Relaxed structures: MgGeN2

In MgGeN2, every Ge atom was replaced by Si or Sn. Each began in the structure of MgGeN2, and the atoms and the lattice relaxed within its symmetry.

MgSnN2 (R3m), held on the lattice of MgGeN2, relaxed in PBE (VASP):
{"group": "R3m", "cell": {"a": 3.235, "c": 16.299}, "sites": [["Mg", "3a", 0, 0, 0.5031], ["N", "3a", 0, 0, 0.3798], ["N", "3a", 0, 0, 0.8737], ["Sn", "3a", 0, 0, 0.9934]]}
